Relaxed structures: TaPt4Zn3

The amount of Ga in TaPt4Zn3 was varied, by putting it in place of one Zn atom (site 2 of 2) in cells of 32 and 16 atoms. In each cell the atoms and the lattice relaxed.

TaPt4Zn3 (P4/mmm), relaxed in HSE06:
{"group": "P4/mmm", "cell": {"a": 2.847, "c": 14.554}, "sites": [["Pt", "2h", 0.5, 0.5, 0.1337], ["Pt", "2h", 0.5, 0.5, 0.3787], ["Ta", "1a", 0, 0, 0], ["Zn", "1b", 0, 0, 0.5], ["Zn", "2g", 0, 0, 0.2595]]}

Ga substituting for Zn (site 2 of 2) in TaPt4Zn3 (P4/mmm), 8.33% Ga, relaxed in r2SCAN (doubtful: the k-mesh, or the interpolation on it, may be too coarse):
{"group": "I4mm", "cell": {"a": 5.681, "c": 29.178}, "sites": [["Ga", "2a", 0, 0, 0.1306], ["Pt", "8c", 0.2489, 0.2489, 0.0669], ["Pt", "8c", 0.2498, 0.2498, 0.4329], ["Pt", "8c", 0.25, 0.25, 0.6894], ["Pt", "8c", 0.25, 0.25, 0.8107], ["Ta", "2a", 0, 0, 0.5], ["Ta", "2a", 0, 0, 0.9992], ["Ta", "4b", 0, 0.5, 0.4997], ["Zn", "2a", 0, 0, 0.2506], ["Zn", "2a", 0, 0, 0.3702], ["Zn", "2a", 0, 0, 0.6294], ["Zn", "2a", 0, 0, 0.7505], ["Zn", "2a", 0, 0, 0.8703], ["Zn", "4b", 0, 0.5, 0.1296], ["Zn", "4b", 0, 0.5, 0.2503], ["Zn", "4b", 0, 0.5, 0.3702]]}

Ga substituting for Zn (site 2 of 2) in TaPt4Zn3 (P4/mmm), 8.33% Ga, relaxed in PBEsol (doubtful: the k-mesh, or the interpolation on it, may be too coarse):
{"group": "I4mm", "cell": {"a": 5.648, "c": 29.124}, "sites": [["Ga", "2a", 0, 0, 0.1305], ["Pt", "8c", 0.249, 0.249, 0.0667], ["Pt", "8c", 0.2498, 0.2498, 0.4331], ["Pt", "8c", 0.2499, 0.2499, 0.6894], ["Pt", "8c", 0.25, 0.25, 0.3107], ["Ta", "2a", 0, 0, 0.4999], ["Ta", "2a", 0, 0, 0.9992], ["Ta", "4b", 0, 0.5, 0.4997], ["Zn", "2a", 0, 0, 0.2506], ["Zn", "2a", 0, 0, 0.3703], ["Zn", "2a", 0, 0, 0.6293], ["Zn", "2a", 0, 0, 0.7506], ["Zn", "2a", 0, 0, 0.8704], ["Zn", "4b", 0, 0.5, 0.1295], ["Zn", "4b", 0, 0.5, 0.2503], ["Zn", "4b", 0, 0.5, 0.3703]]}

Ga substituting for Zn (site 2 of 2) in TaPt4Zn3 (P4/mmm), 8.33% Ga, relaxed in r2SCAN+SOC (doubtful: the k-mesh, or the interpolation on it, may be too coarse):
{"group": "I4mm", "cell": {"a": 5.672, "c": 29.219}, "sites": [["Ga", "2a", 0, 0, 0.1305], ["Pt", "8c", 0.2489, 0.2489, 0.0668], ["Pt", "8c", 0.2498, 0.2498, 0.433], ["Pt", "8c", 0.2499, 0.2499, 0.6893], ["Pt", "8c", 0.25, 0.25, 0.8107], ["Ta", "2a", 0, 0, 0.5], ["Ta", "2a", 0, 0, 0.9992], ["Ta", "4b", 0, 0.5, 0.4997], ["Zn", "2a", 0, 0, 0.2506], ["Zn", "2a", 0, 0, 0.3703], ["Zn", "2a", 0, 0, 0.6293], ["Zn", "2a", 0, 0, 0.7505], ["Zn", "2a", 0, 0, 0.8704], ["Zn", "4b", 0, 0.5, 0.1295], ["Zn", "4b", 0, 0.5, 0.2503], ["Zn", "4b", 0, 0.5, 0.3703]]}

Ga substituting for Zn (site 2 of 2) in TaPt4Zn3 (P4/mmm), 8.33% Ga, relaxed in HSE06 (doubtful: the k-mesh, or the interpolation on it, may be too coarse):
{"group": "I4mm", "cell": {"a": 5.68, "c": 29.315}, "sites": [["Ga", "2a", 0, 0, 0.1304], ["Pt", "8c", 0.2486, 0.2486, 0.0666], ["Pt", "8c", 0.2498, 0.2498, 0.4334], ["Pt", "8c", 0.2498, 0.2498, 0.189], ["Pt", "8c", 0.25, 0.25, 0.8108], ["Ta", "2a", 0, 0, 0.5001], ["Ta", "2a", 0, 0, 0.9992], ["Ta", "4b", 0, 0.5, 0.4998], ["Zn", "2a", 0, 0, 0.2506], ["Zn", "2a", 0, 0, 0.3705], ["Zn", "2a", 0, 0, 0.6291], ["Zn", "2a", 0, 0, 0.7504], ["Zn", "2a", 0, 0, 0.8706], ["Zn", "4b", 0, 0.5, 0.1293], ["Zn", "4b", 0, 0.5, 0.2503], ["Zn", "4b", 0, 0.5, 0.3705]]}

Ga substituting for Zn (site 2 of 2) in TaPt4Zn3 (P4/mmm), 16.7% Ga, relaxed in r2SCAN (doubtful: the k-mesh, or the interpolation on it, may be too coarse):
16
Lattice="-2.8427 2.8427 0 -2.8427 -2.8427 0 2.8427 0 14.5876" pbc="T T T"
Pt -1.421 -1.421 1.956
Pt -1.421 1.421 1.956
Zn -2.843 0 3.78
Ga 0 0 3.805
Pt -1.421 -1.421 5.521
Pt -1.421 1.421 5.521
Zn -2.843 0 7.312
Zn 0 0 7.327
Pt -1.421 -1.421 9.069
Pt -1.421 1.421 9.069
Zn -2.843 0 10.8
Zn 0 0 10.802
Pt -1.421 -1.421 12.62
Pt -1.421 1.421 12.62
Ta -2.843 0 14.559
Ta 0 0 14.572

Ga substituting for Zn (site 2 of 2) in TaPt4Zn3 (P4/mmm), 16.7% Ga, relaxed in PBEsol (doubtful: the k-mesh, or the interpolation on it, may be too coarse):
16
Lattice="-2.8258 2.8258 0 -2.8258 -2.8258 0 2.8258 0 14.5654" pbc="T T T"
Pt -1.413 -1.413 1.945
Pt -1.413 1.413 1.945
Zn -2.826 0 3.771
Ga 0 0 3.794
Pt -1.413 -1.413 5.516
Pt -1.413 1.413 5.516
Zn -2.826 0 7.302
Zn 0 0 7.315
Pt -1.413 -1.413 9.055
Pt -1.413 1.413 9.055
Zn -2.826 0 10.787
Zn 0 0 10.789
Pt -1.413 -1.413 12.606
Pt -1.413 1.413 12.606
Ta -2.826 0 14.537
Ta 0 0 14.55

Ga substituting for Zn (site 2 of 2) in TaPt4Zn3 (P4/mmm), 16.7% Ga, relaxed in r2SCAN+SOC (doubtful: the k-mesh, or the interpolation on it, may be too coarse):
16
Lattice="-2.8377 2.8377 0 -2.8377 -2.8377 0 2.8377 0 14.6133" pbc="T T T"
Pt -1.419 -1.419 1.956
Pt -1.419 1.419 1.956
Zn -2.838 0 3.784
Ga 0 0 3.808
Pt -1.419 -1.419 5.53
Pt -1.419 1.419 5.53
Zn -2.838 0 7.324
Zn 0 0 7.339
Pt -1.419 -1.419 9.087
Pt -1.419 1.419 9.087
Zn -2.838 0 10.821
Zn 0 0 10.823
Pt -1.419 -1.419 12.645
Pt -1.419 1.419 12.645
Ta -2.838 0 14.586
Ta 0 0 14.598

Ga substituting for Zn (site 2 of 2) in TaPt4Zn3 (P4/mmm), 16.7% Ga, relaxed in HSE06 (doubtful: the k-mesh, or the interpolation on it, may be too coarse):
16
Lattice="-2.8433 2.8433 0 -2.8433 -2.8433 0 2.8433 0 14.6356" pbc="T T T"
Pt -1.422 -1.422 1.955
Pt -1.422 1.422 1.955
Zn -2.843 0 3.784
Ga 0 0 3.812
Pt -1.422 -1.422 5.525
Pt -1.422 1.422 5.525
Zn -2.843 0 7.332
Zn 0 0 7.348
Pt -1.422 -1.422 9.101
Pt -1.422 1.422 9.101
Zn -2.843 0 10.843
Zn 0 0 10.844
Pt -1.422 -1.422 12.68
Pt -1.422 1.422 12.68
Ta -2.843 0 14.613
Ta 0 0 14.622
